Relaxed structures: YAlGe

In YAlGe, one Al atom in 10 was replaced by Zn, Ga or Cd. All runs used one cell of 30 atoms, in which the atoms and the lattice relaxed.

YAlGe (I4/mmm), relaxed in r2SCAN+rVV10:
{"group": "I4/mmm", "cell": {"a": 4.103, "c": 14.34}, "sites": [["Al", "4c", 0, 0.5, 0], ["Ge", "4e", 0, 0, 0.3669], ["Y", "4e", 0, 0, 0.1616]]}

YAlGe (I4/mmm), relaxed in HSE06:
{"group": "I4/mmm", "cell": {"a": 4.114, "c": 14.365}, "sites": [["Al", "4c", 0, 0.5, 0], ["Ge", "4e", 0, 0, 0.3668], ["Y", "4e", 0, 0, 0.1614]]}

Zn substituting for Al in YAlGe (I4/mmm), 1 in 10, relaxed in r2SCAN:
{"group": "C2/m", "cell": {"a": 12.949, "b": 14.419, "c": 9.161, "beta": 134.73}, "sites": [["Al", "2d", 0, 0.5, 0.5], ["Al", "4i", 0.0976, 0.5, 0.8972], ["Al", "4i", 0.0996, 0, 0.897], ["Al", "4i", 0.1983, 0, 0.2995], ["Al", "4i", 0.2024, 0.5, 0.3013], ["Ge", "4g", 0, 0.1324, 0], ["Ge", "8j", 0.1015, 0.3671, 0.4013], ["Ge", "8j", 0.2006, 0.1333, 0.8005], ["Y", "4g", 0, 0.3383, 0], ["Y", "8j", 0.0991, 0.1629, 0.3999], ["Y", "8j", 0.1998, 0.3389, 0.8005], ["Zn", "2c", 0, 0, 0.5]]}

Zn substituting for Al in YAlGe (I4/mmm), 1 in 10, relaxed in PBEsol:
{"group": "C2/m", "cell": {"a": 12.856, "b": 14.301, "c": 9.094, "beta": 134.83}, "sites": [["Al", "2d", 0, 0.5, 0.5], ["Al", "4i", 0.0979, 0.5, 0.8977], ["Al", "4i", 0.0994, 0, 0.8962], ["Al", "4i", 0.1985, 0, 0.2994], ["Al", "4i", 0.2031, 0.5, 0.302], ["Ge", "4g", 0, 0.1333, 0], ["Ge", "8j", 0.1013, 0.3664, 0.4011], ["Ge", "8j", 0.2002, 0.134, 0.7999], ["Y", "4g", 0, 0.3379, 0], ["Y", "8j", 0.0992, 0.1633, 0.3998], ["Y", "8j", 0.1998, 0.3384, 0.8005], ["Zn", "2c", 0, 0, 0.5]]}

Zn substituting for Al in YAlGe (I4/mmm), 1 in 10, relaxed in r2SCAN+rVV10:
{"group": "C2/m", "cell": {"a": 12.91, "b": 14.383, "c": 9.134, "beta": 134.77}, "sites": [["Al", "2d", 0, 0.5, 0.5], ["Al", "4i", 0.0977, 0.5, 0.8973], ["Al", "4i", 0.0996, 0, 0.8968], ["Al", "4i", 0.1984, 0, 0.2994], ["Al", "4i", 0.2026, 0.5, 0.3015], ["Ge", "4g", 0, 0.1324, 0], ["Ge", "8j", 0.1015, 0.3671, 0.4014], ["Ge", "8j", 0.2006, 0.1333, 0.8004], ["Y", "4g", 0, 0.338, 0], ["Y", "8j", 0.099, 0.1632, 0.3999], ["Y", "8j", 0.1998, 0.3385, 0.8006], ["Zn", "2c", 0, 0, 0.5]]}

Zn substituting for Al in YAlGe (I4/mmm), 1 in 10, relaxed in HSE06:
{"group": "C2/m", "cell": {"a": 12.936, "b": 14.421, "c": 9.152, "beta": 134.69}, "sites": [["Al", "2d", 0, 0.5, 0.5], ["Al", "4i", 0.0976, 0.5, 0.897], ["Al", "4i", 0.0997, 0, 0.8977], ["Al", "4i", 0.1982, 0, 0.2996], ["Al", "4i", 0.2019, 0.5, 0.3012], ["Ge", "4g", 0, 0.1325, 0], ["Ge", "8j", 0.1016, 0.3671, 0.4014], ["Ge", "8j", 0.2005, 0.1333, 0.8002], ["Y", "4g", 0, 0.338, 0], ["Y", "8j", 0.0992, 0.1635, 0.3996], ["Y", "8j", 0.1998, 0.3387, 0.8006], ["Zn", "2c", 0, 0, 0.5]]}

Ga substituting for Al in YAlGe (I4/mmm), 1 in 10, relaxed in r2SCAN:
{"group": "C2/m", "cell": {"a": 12.997, "b": 14.37, "c": 9.199, "beta": 134.69}, "sites": [["Al", "2a", 0, 0, 0], ["Al", "4i", 0.0979, 0, 0.3968], ["Al", "4i", 0.1009, 0.5, 0.4022], ["Al", "4i", 0.1984, 0.5, 0.7991], ["Al", "4i", 0.199, 0, 0.7983], ["Ga", "2b", 0, 0.5, 0], ["Ge", "4h", 0, 0.3669, 0.5], ["Ge", "8j", 0.101, 0.1335, 0.9016], ["Ge", "8j", 0.2046, 0.3654, 0.307], ["Y", "4h", 0, 0.1617, 0.5], ["Y", "8j", 0.0985, 0.3406, 0.9015], ["Y", "8j", 0.1998, 0.1614, 0.2993]]}

Ga substituting for Al in YAlGe (I4/mmm), 1 in 10, relaxed in PBEsol:
{"group": "C2/m", "cell": {"a": 12.889, "b": 14.263, "c": 9.121, "beta": 134.69}, "sites": [["Al", "2a", 0, 0, 0], ["Al", "4i", 0.0982, 0, 0.3974], ["Al", "4i", 0.1008, 0.5, 0.4014], ["Al", "4i", 0.1987, 0.5, 0.7994], ["Al", "4i", 0.1996, 0, 0.7986], ["Ga", "2b", 0, 0.5, 0], ["Ge", "4h", 0, 0.3662, 0.5], ["Ge", "8j", 0.101, 0.1343, 0.9012], ["Ge", "8j", 0.2039, 0.3648, 0.306], ["Y", "4h", 0, 0.1621, 0.5], ["Y", "8j", 0.0987, 0.3397, 0.9013], ["Y", "8j", 0.1997, 0.1619, 0.2992]]}

Ga substituting for Al in YAlGe (I4/mmm), 1 in 10, relaxed in r2SCAN+rVV10:
{"group": "C2/m", "cell": {"a": 12.951, "b": 14.334, "c": 9.168, "beta": 134.68}, "sites": [["Al", "2d", 0, 0.5, 0.5], ["Al", "4i", 0.098, 0.5, 0.897], ["Al", "4i", 0.1009, 0, 0.9019], ["Al", "4i", 0.1985, 0, 0.2992], ["Al", "4i", 0.1991, 0.5, 0.2984], ["Ga", "2c", 0, 0, 0.5], ["Ge", "4g", 0, 0.133, 0], ["Ge", "8j", 0.101, 0.3666, 0.4015], ["Ge", "8j", 0.2045, 0.1345, 0.8069], ["Y", "4g", 0, 0.338, 0], ["Y", "8j", 0.0986, 0.1598, 0.4015], ["Y", "8j", 0.1998, 0.3381, 0.7993]]}

Ga substituting for Al in YAlGe (I4/mmm), 1 in 10, relaxed in HSE06:
{"group": "C2/m", "cell": {"a": 12.989, "b": 14.366, "c": 9.193, "beta": 134.71}, "sites": [["Al", "2d", 0, 0.5, 0.5], ["Al", "4i", 0.0976, 0.5, 0.8963], ["Al", "4i", 0.1008, 0, 0.902], ["Al", "4i", 0.1983, 0, 0.2989], ["Al", "4i", 0.1991, 0.5, 0.2986], ["Ga", "2c", 0, 0, 0.5], ["Ge", "4g", 0, 0.1332, 0], ["Ge", "8j", 0.1011, 0.3666, 0.4019], ["Ge", "8j", 0.2044, 0.1344, 0.8067], ["Y", "4g", 0, 0.3381, 0], ["Y", "8j", 0.0986, 0.1599, 0.4013], ["Y", "8j", 0.1998, 0.3382, 0.7995]]}

Cd substituting for Al in YAlGe (I4/mmm), 1 in 10, relaxed in r2SCAN:
{"group": "C2/m", "cell": {"a": 12.986, "b": 14.485, "c": 9.19, "beta": 134.63}, "sites": [["Al", "2a", 0, 0, 0], ["Al", "4i", 0.0992, 0, 0.3988], ["Al", "4i", 0.1002, 0.5, 0.4037], ["Al", "4i", 0.1969, 0, 0.7981], ["Al", "4i", 0.1987, 0.5, 0.8018], ["Cd", "2b", 0, 0.5, 0], ["Ge", "4h", 0, 0.3676, 0.5], ["Ge", "8j", 0.1013, 0.1326, 0.9011], ["Ge", "8j", 0.203, 0.3638, 0.3042], ["Y", "4h", 0, 0.1617, 0.5], ["Y", "8j", 0.1, 0.3352, 0.8993], ["Y", "8j", 0.1995, 0.1602, 0.2997]]}

Cd substituting for Al in YAlGe (I4/mmm), 1 in 10, relaxed in PBEsol:
{"group": "C2/m", "cell": {"a": 12.892, "b": 14.367, "c": 9.121, "beta": 134.74}, "sites": [["Al", "2d", 0, 0.5, 0.5], ["Al", "4i", 0.0996, 0.5, 0.8995], ["Al", "4i", 0.1003, 0, 0.9027], ["Al", "4i", 0.198, 0.5, 0.2983], ["Al", "4i", 0.1989, 0, 0.3017], ["Cd", "2c", 0, 0, 0.5], ["Ge", "4g", 0, 0.1332, 0], ["Ge", "8j", 0.1011, 0.3667, 0.4007], ["Ge", "8j", 0.2027, 0.1367, 0.8038], ["Y", "4g", 0, 0.3379, 0], ["Y", "8j", 0.1001, 0.1652, 0.3992], ["Y", "8j", 0.1993, 0.3393, 0.7994]]}

Cd substituting for Al in YAlGe (I4/mmm), 1 in 10, relaxed in r2SCAN+rVV10:
{"group": "C2/m", "cell": {"a": 12.947, "b": 14.447, "c": 9.163, "beta": 134.68}, "sites": [["Al", "2d", 0, 0.5, 0.5], ["Al", "4i", 0.0991, 0.5, 0.8988], ["Al", "4i", 0.1002, 0, 0.9034], ["Al", "4i", 0.1972, 0.5, 0.2981], ["Al", "4i", 0.1987, 0, 0.3018], ["Cd", "2c", 0, 0, 0.5], ["Ge", "4g", 0, 0.1323, 0], ["Ge", "8j", 0.1014, 0.3674, 0.4012], ["Ge", "8j", 0.203, 0.1361, 0.8042], ["Y", "4g", 0, 0.3379, 0], ["Y", "8j", 0.0999, 0.1651, 0.3993], ["Y", "8j", 0.1994, 0.3394, 0.7997]]}

Cd substituting for Al in YAlGe (I4/mmm), 1 in 10, relaxed in HSE06:
{"group": "C2/m", "cell": {"a": 12.97, "b": 14.485, "c": 9.179, "beta": 134.59}, "sites": [["Al", "2a", 0, 0, 0], ["Al", "4i", 0.099, 0, 0.3984], ["Al", "4i", 0.1004, 0.5, 0.4039], ["Al", "4i", 0.197, 0, 0.7979], ["Al", "4i", 0.1984, 0.5, 0.8017], ["Cd", "2b", 0, 0.5, 0], ["Ge", "4h", 0, 0.3676, 0.5], ["Ge", "8j", 0.1015, 0.1326, 0.9014], ["Ge", "8j", 0.2028, 0.364, 0.3039], ["Y", "4h", 0, 0.1619, 0.5], ["Y", "8j", 0.0999, 0.3346, 0.899], ["Y", "8j", 0.1994, 0.1604, 0.2997]]}
